Relaxed structures: Cd2HgS2Te

In Cd2HgS2Te, one Cd atom in 10 was replaced by Zn, In or Au. All runs used one cell of 30 atoms, in which the atoms and the lattice relaxed.

Cd2HgS2Te (I-4m2), relaxed in r2SCAN:
{"group": "I-4m2", "cell": {"a": 4.355, "c": 18.109}, "sites": [["Cd", "4e", 0, 0, 0.347], ["Hg", "2a", 0, 0, 0], ["S", "4f", 0, 0.5, 0.5772], ["Te", "2c", 0, 0.5, 0.25]]}

Cd2HgS2Te (I-4m2), relaxed in r2SCAN+D3(BJ)-ATM:
{"group": "I-4m2", "cell": {"a": 4.339, "c": 18.011}, "sites": [["Cd", "4e", 0, 0, 0.3471], ["Hg", "2a", 0, 0, 0], ["S", "4f", 0, 0.5, 0.5772], ["Te", "2c", 0, 0.5, 0.25]]}

Cd2HgS2Te (I-4m2), relaxed in PBE0:
{"group": "I-4m2", "cell": {"a": 4.343, "c": 18.197}, "sites": [["Cd", "4e", 0, 0, 0.3467], ["Hg", "2a", 0, 0, 0], ["S", "4f", 0, 0.5, 0.5771], ["Te", "2c", 0, 0.5, 0.25]]}

Zn substituting for Cd in Cd2HgS2Te (I-4m2), 1 in 10, relaxed in r2SCAN:
30
Lattice="4.3397 8.6465 0 8.6803 -4.3237 0 -2.1703 6.4851 -9.0103" pbc="T T T"
S 2.19 4.307 -7.633
S 6.51 4.323 -7.633
S 6.49 8.623 -7.587
S 2.15 8.662 -7.633
S 2.189 12.993 -7.587
Cd 0.035 4.349 -6.23
Cd 8.671 4.282 -6.237
Cd 4.349 4.364 -6.237
Cd 4.305 8.621 -6.23
Cd 8.68 8.646 -6.245
Te 4.383 2.176 -4.501
Te 8.637 6.471 -4.501
Te 4.34 10.808 -4.497
Te 8.801 2.157 -4.408
Te 4.219 6.489 -4.408
Cd 2.192 2.247 -2.772
Cd 10.827 6.4 -2.772
Zn 2.17 6.485 -2.75
Cd 6.556 2.132 -2.75
Cd 6.464 6.514 -2.75
S 10.837 4.161 -1.472
S 2.183 4.485 -1.472
S 6.517 -0.059 -1.402
S 2.163 0.059 -1.402
S 6.51 4.323 -1.395
Hg 4.34 0 -0.021
Hg 8.715 0.01 -0.04
Hg 8.688 4.284 -0.011
Hg 12.985 4.313 -0.04
Hg 4.332 4.363 -0.011

Zn substituting for Cd in Cd2HgS2Te (I-4m2), 1 in 10, relaxed in PBEsol:
30
Lattice="4.2907 8.5502 0 8.5817 -4.2753 0 -2.1455 6.4128 -8.9608" pbc="T T T"
S 2.163 4.261 -7.589
S 6.436 4.275 -7.587
S 2.128 8.565 -7.589
S 6.417 8.529 -7.546
S 2.164 12.847 -7.546
Cd 8.574 4.235 -6.202
Cd 0.032 4.302 -6.194
Cd 4.298 4.315 -6.202
Cd 4.259 8.523 -6.194
Cd 8.582 8.55 -6.21
Te 4.332 2.151 -4.478
Te 8.541 6.399 -4.478
Te 4.291 10.688 -4.474
Te 8.704 2.134 -4.385
Te 4.168 6.416 -4.385
Cd 2.166 2.219 -2.76
Cd 10.706 6.331 -2.76
Cd 6.482 2.109 -2.742
Zn 2.145 6.413 -2.726
Cd 6.39 6.441 -2.742
S 10.715 4.123 -1.459
S 2.157 4.427 -1.459
S 6.442 -0.056 -1.398
S 2.139 0.056 -1.398
S 6.436 4.275 -1.393
Hg 4.291 0 -0.02
Hg 8.611 0.009 -0.036
Hg 8.587 4.24 -0.012
Hg 4.285 4.311 -0.012
Hg 12.843 4.266 -0.036

Zn substituting for Cd in Cd2HgS2Te (I-4m2), 1 in 10, relaxed in r2SCAN+D3(BJ)-ATM:
30
Lattice="4.324 8.6143 0 8.649 -4.3076 0 -2.1625 6.4609 -8.9613" pbc="T T T"
S 2.183 4.291 -7.593
S 6.486 4.307 -7.593
S 2.141 8.631 -7.593
S 6.466 8.59 -7.546
S 2.182 12.946 -7.546
Cd 0.035 4.333 -6.198
Cd 8.638 4.264 -6.205
Cd 4.335 4.35 -6.205
Cd 4.289 8.588 -6.198
Cd 8.648 8.614 -6.213
Te 4.368 2.168 -4.477
Te 8.604 6.446 -4.477
Te 4.324 10.768 -4.473
Te 8.769 2.148 -4.384
Te 4.204 6.465 -4.384
Cd 2.186 2.239 -2.755
Cd 10.787 6.375 -2.755
Cd 6.532 2.124 -2.731
Zn 2.162 6.461 -2.737
Cd 6.44 6.49 -2.731
S 10.797 4.144 -1.464
S 2.176 4.47 -1.464
S 6.494 -0.061 -1.393
S 2.155 0.06 -1.393
S 6.486 4.307 -1.386
Hg 4.324 0 -0.021
Hg 8.687 0.009 -0.042
Hg 4.315 4.347 -0.01
Hg 8.658 4.267 -0.01
Hg 12.935 4.297 -0.042

Zn substituting for Cd in Cd2HgS2Te (I-4m2), 1 in 10, relaxed in PBE0:
30
Lattice="4.3295 8.6289 0 8.6595 -4.3147 0 -2.165 6.4718 -9.0523" pbc="T T T"
S 2.182 4.302 -7.671
S 6.494 4.314 -7.668
S 2.148 8.642 -7.671
S 6.477 8.61 -7.63
S 2.182 12.962 -7.63
Cd 0.03 4.339 -6.257
Cd 8.653 4.277 -6.263
Cd 4.335 4.351 -6.263
Cd 4.299 8.604 -6.257
Cd 8.659 8.629 -6.272
Te 4.367 2.169 -4.523
Te 8.622 6.459 -4.523
Te 4.329 10.786 -4.521
Te 8.777 2.154 -4.435
Te 4.212 6.475 -4.435
Cd 6.538 2.133 -2.773
Cd 2.184 2.232 -2.789
Cd 10.805 6.397 -2.789
Zn 2.165 6.472 -2.755
Cd 6.451 6.496 -2.773
S 10.814 4.17 -1.466
S 2.174 4.458 -1.466
S 6.5 -0.05 -1.407
S 2.159 0.05 -1.407
S 6.494 4.314 -1.401
Hg 4.33 0 -0.02
Hg 8.685 0.01 -0.032
Hg 4.325 4.347 -0.012
Hg 8.664 4.281 -0.012
Hg 12.963 4.304 -0.032

Zn substituting for Cd in Cd2HgS2Te (I-4m2), 1 in 10, relaxed in HSE06:
30
Lattice="4.3325 8.6352 0 8.6655 -4.3179 0 -2.1665 6.4765 -9.0622" pbc="T T T"
S 2.183 4.305 -7.679
S 6.499 4.317 -7.676
S 2.149 8.648 -7.679
S 6.482 8.616 -7.639
S 2.183 12.972 -7.639
Cd 0.03 4.342 -6.263
Cd 8.66 4.281 -6.27
Cd 4.338 4.354 -6.27
Cd 4.302 8.61 -6.263
Cd 8.665 8.635 -6.279
Te 4.37 2.171 -4.528
Te 8.628 6.464 -4.528
Te 4.332 10.794 -4.526
Te 8.783 2.156 -4.441
Te 4.215 6.479 -4.441
Cd 6.543 2.134 -2.777
Cd 2.185 2.233 -2.792
Cd 10.813 6.402 -2.792
Zn 2.166 6.476 -2.757
Cd 6.455 6.501 -2.777
S 10.822 4.174 -1.467
S 2.176 4.461 -1.467
S 6.505 -0.05 -1.409
S 2.161 0.05 -1.409
S 6.499 4.317 -1.402
Hg 4.333 0 -0.021
Hg 8.691 0.01 -0.032
Hg 8.67 4.285 -0.012
Hg 12.972 4.307 -0.032
Hg 4.328 4.35 -0.012

In substituting for Cd in Cd2HgS2Te (I-4m2), 1 in 10, relaxed in r2SCAN (doubtful: the k-mesh, or the interpolation on it, may be too coarse):
30
Lattice="4.3532 8.7637 0 8.7057 -4.3815 0 -2.1762 6.5726 -9.0995" pbc="T T T"
Hg 2.181 10.955 -9.066
Hg 6.526 10.955 -9.066
Hg -2.147 6.561 -9.043
Hg 6.5 6.584 -9.043
S 2.178 4.401 -7.708
S 6.53 4.382 -7.692
S 2.175 8.744 -7.708
S 6.53 8.784 -7.676
S 2.176 13.126 -7.676
Cd 0.014 4.354 -6.331
Cd 4.344 4.354 -6.335
Cd 8.715 4.41 -6.335
Cd 4.339 8.791 -6.331
Cd 8.706 8.764 -6.29
Te 8.683 2.192 -4.574
Te 4.376 6.572 -4.574
Te 4.353 10.955 -4.557
Te 4.367 2.199 -4.549
Te 8.692 6.565 -4.549
Cd 2.181 2.179 -2.789
In 2.177 6.573 -2.804
Cd 10.878 6.585 -2.789
Cd 6.517 2.202 -2.749
Cd 6.542 6.562 -2.749
S 2.178 -0.007 -1.425
S 6.528 0.007 -1.425
S 2.171 4.404 -1.434
S 6.53 4.382 -1.403
S 10.888 4.36 -1.434
Hg 4.353 0 -0.034

In substituting for Cd in Cd2HgS2Te (I-4m2), 1 in 10, relaxed in PBEsol (doubtful: the k-mesh, or the interpolation on it, may be too coarse):
30
Lattice="4.3014 8.6699 0 8.6038 -4.3354 0 -2.1512 6.5027 -9.0437" pbc="T T T"
Hg -2.123 6.496 -8.998
Hg 6.424 6.509 -8.998
Hg 2.15 10.845 -9.013
Hg 6.453 10.83 -9.013
S 2.152 4.347 -7.663
S 2.149 8.657 -7.663
S 6.453 4.335 -7.647
S 6.454 8.681 -7.632
S 2.149 12.994 -7.632
Cd 0.015 4.309 -6.29
Cd 4.292 4.305 -6.292
Cd 8.613 4.365 -6.292
Cd 4.287 8.696 -6.29
Cd 8.603 8.67 -6.251
Te 8.568 2.169 -4.554
Te 4.337 6.5 -4.554
Te 4.315 2.172 -4.52
Te 8.59 6.497 -4.52
Te 4.301 10.837 -4.533
Cd 2.153 2.146 -2.774
In 2.151 6.502 -2.788
Cd 10.752 6.523 -2.774
Cd 6.44 2.181 -2.731
Cd 6.465 6.489 -2.731
S 2.152 -0.011 -1.413
S 6.451 0.01 -1.413
S 2.143 4.337 -1.416
S 6.453 4.335 -1.389
S 10.762 4.333 -1.416
Hg 4.302 0 -0.017

In substituting for Cd in Cd2HgS2Te (I-4m2), 1 in 10, relaxed in r2SCAN+D3(BJ)-ATM (doubtful: the k-mesh, or the interpolation on it, may be too coarse):
30
Lattice="4.3341 8.7358 0 8.6697 -4.3686 0 -2.1678 6.5522 -9.0485" pbc="T T T"
Hg -2.14 6.54 -8.99
Hg 6.474 6.564 -8.99
Hg 2.168 10.919 -9.015
Hg 6.5 10.92 -9.015
S 2.169 4.388 -7.668
S 6.502 4.368 -7.652
S 2.165 8.715 -7.668
S 6.504 8.757 -7.634
S 2.164 13.083 -7.634
Cd 0.014 4.339 -6.298
Cd 4.326 4.339 -6.301
Cd 8.678 4.396 -6.301
Cd 8.669 8.735 -6.253
Cd 4.32 8.764 -6.298
Te 8.645 2.184 -4.552
Te 4.358 6.551 -4.552
Te 4.348 2.192 -4.522
Te 8.655 6.543 -4.522
Te 4.334 10.92 -4.532
Cd 2.171 2.171 -2.77
In 2.167 6.552 -2.789
Cd 10.833 6.564 -2.77
Cd 6.491 2.196 -2.73
Cd 6.513 6.54 -2.73
S 2.167 -0.008 -1.417
S 6.502 0.007 -1.417
S 10.844 4.346 -1.425
S 2.16 4.389 -1.425
S 6.502 4.368 -1.393
Hg 4.335 0 -0.035

Au substituting for Cd in Cd2HgS2Te (I-4m2), 1 in 10, spin-polarized, relaxed in r2SCAN:
30
Lattice="4.2569 8.6925 0 8.4972 -4.3383 0 -2.1201 6.5154 -9.218" pbc="T T T"
Hg 6.325 2.2 -9.211
Hg 6.433 6.499 -9.211
S 2.132 4.342 -7.818
S 6.379 4.349 -7.77
S 2.128 8.695 -7.818
S 6.382 8.69 -7.807
S 2.135 13.04 -7.807
Cd 0.008 4.335 -6.394
Cd 4.236 4.347 -6.372
Cd 8.522 4.352 -6.372
Cd 4.253 8.702 -6.394
Cd 8.507 8.696 -6.382
Te 4.35 2.173 -4.605
Te 8.653 2.17 -4.614
Te 4.105 6.529 -4.614
Te 8.407 6.526 -4.605
Te 4.259 10.865 -4.617
Cd 2.165 2.178 -2.823
Cd 6.494 2.179 -2.779
Au 2.13 6.519 -2.757
Cd 6.264 6.52 -2.779
Cd 10.592 6.521 -2.823
S 10.629 4.339 -1.482
S 2.129 4.36 -1.482
S 2.104 0.005 -1.438
S 6.396 0.001 -1.438
S 6.379 4.349 -1.43
Hg 4.25 0.003 -0.003
Hg 8.548 4.344 -0.008
Hg 4.209 4.355 -0.008

Au substituting for Cd in Cd2HgS2Te (I-4m2), 1 in 10, spin-polarized, relaxed in PBEsol (doubtful):
30
Lattice="4.1772 8.5504 0 8.3807 -4.2882 0 -2.1017 6.4193 -9.2377" pbc="T T T"
Hg 2.051 10.685 -9.23
Hg 6.298 10.694 -9.23
S 2.092 4.279 -7.82
S 6.276 4.27 -7.811
S 2.08 8.55 -7.82
S 6.27 8.546 -7.822
S 2.079 12.833 -7.822
Cd -0.005 4.283 -6.403
Cd 4.184 4.29 -6.394
Cd 8.369 4.25 -6.394
Cd 4.177 8.545 -6.403
Cd 8.365 8.545 -6.402
Te 4.261 2.138 -4.626
Te 8.514 2.123 -4.609
Te 4.039 6.417 -4.609
Te 8.291 6.402 -4.626
Te 4.175 10.689 -4.628
Cd 6.378 2.134 -2.797
Cd 2.123 2.152 -2.816
Au 2.086 6.414 -2.755
Cd 6.175 6.406 -2.797
Cd 10.429 6.388 -2.816
S 10.451 4.229 -1.485
S 2.101 4.311 -1.485
S 2.077 0.002 -1.449
S 6.298 -0.013 -1.449
S 6.276 4.27 -1.439
Hg 4.188 -0.005 -0.002
Hg 8.425 -0.018 -0.002
Hg 12.508 4.27 -0.002

Au substituting for Cd in Cd2HgS2Te (I-4m2), 1 in 10, spin-polarized, relaxed in r2SCAN+D3(BJ)-ATM:
30
Lattice="4.2376 8.6578 0 8.4569 -4.3201 0 -2.1096 6.4889 -9.1799" pbc="T T T"
Hg 6.296 2.196 -9.17
Hg 6.402 6.469 -9.17
S 2.122 4.325 -7.788
S 2.119 8.659 -7.788
S 6.353 8.654 -7.779
S 2.126 12.989 -7.779
S 6.349 4.332 -7.735
Cd 0.006 4.32 -6.369
Cd 4.235 8.665 -6.369
Cd 8.468 8.661 -6.357
Cd 4.214 4.331 -6.343
Cd 8.484 4.334 -6.343
Te 4.335 2.163 -4.587
Te 8.619 2.161 -4.594
Te 4.079 6.504 -4.594
Te 8.363 6.502 -4.587
Te 4.239 10.821 -4.601
Cd 2.158 2.166 -2.815
Cd 6.472 2.171 -2.769
Cd 6.226 6.494 -2.769
Cd 10.54 6.498 -2.815
Au 2.121 6.492 -2.721
S 2.119 4.337 -1.476
S 10.579 4.328 -1.476
S 2.093 0.005 -1.434
S 6.367 0.002 -1.434
S 6.349 4.332 -1.426
Hg 4.23 0.004 -0.006
Hg 4.191 4.336 -0.005
Hg 8.507 4.328 -0.005

Au substituting for Cd in Cd2HgS2Te (I-4m2), 1 in 10, spin-polarized, relaxed in PBE0:
30
Lattice="4.2471 8.668 0 8.4891 -4.3317 0 -2.121 6.4998 -9.2465" pbc="T T T"
Hg 6.325 2.186 -9.241
Hg 6.412 6.484 -9.241
S 2.127 4.331 -7.846
S 6.369 4.335 -7.799
S 2.121 8.671 -7.846
S 6.367 8.664 -7.826
S 2.129 13.005 -7.826
Cd 0.011 4.318 -6.412
Cd 4.229 4.327 -6.397
Cd 8.508 4.343 -6.397
Cd 4.237 8.684 -6.412
Cd 8.492 8.669 -6.396
Te 4.344 2.167 -4.619
Te 8.655 2.162 -4.634
Te 4.083 6.508 -4.634
Te 8.394 6.503 -4.619
Te 4.248 10.835 -4.626
Cd 2.162 2.178 -2.834
Cd 6.485 2.17 -2.798
Au 2.124 6.501 -2.769
Cd 6.252 6.5 -2.798
Cd 10.575 6.492 -2.834
S 2.125 4.34 -1.465
S 10.612 4.33 -1.465
S 2.103 0.003 -1.442
S 6.387 -0.001 -1.442
S 6.369 4.335 -1.435
Hg 4.245 0.001 -0.009
Hg 4.21 4.343 -0.006
Hg 8.527 4.327 -0.006

Au substituting for Cd in Cd2HgS2Te (I-4m2), 1 in 10, spin-polarized, relaxed in HSE06:
30
Lattice="4.2501 8.6739 0 8.4952 -4.3347 0 -2.1225 6.5043 -9.2552" pbc="T T T"
Hg 6.418 6.49 -9.251
Hg 10.578 10.86 -9.251
S 2.128 4.334 -7.852
S 2.123 8.677 -7.852
S 6.373 4.338 -7.809
S 6.371 8.67 -7.834
S 2.13 13.014 -7.834
Cd 0.01 4.322 -6.417
Cd 4.234 4.332 -6.403
Cd 8.512 4.343 -6.403
Cd 4.241 8.688 -6.417
Cd 8.498 8.675 -6.403
Te 4.345 2.169 -4.624
Te 8.657 2.164 -4.636
Te 4.089 6.512 -4.636
Te 8.402 6.507 -4.624
Te 4.251 10.842 -4.63
Cd 2.163 2.18 -2.835
Cd 6.487 2.171 -2.8
Au 2.126 6.505 -2.776
Cd 6.26 6.505 -2.8
Cd 10.584 6.496 -2.835
S 2.127 4.347 -1.469
S 10.62 4.329 -1.469
S 2.105 0.004 -1.443
S 6.391 -0.002 -1.443
S 6.373 4.338 -1.435
Hg 4.248 0.001 -0.007
Hg 4.212 4.345 -0.007
Hg 8.535 4.331 -0.007
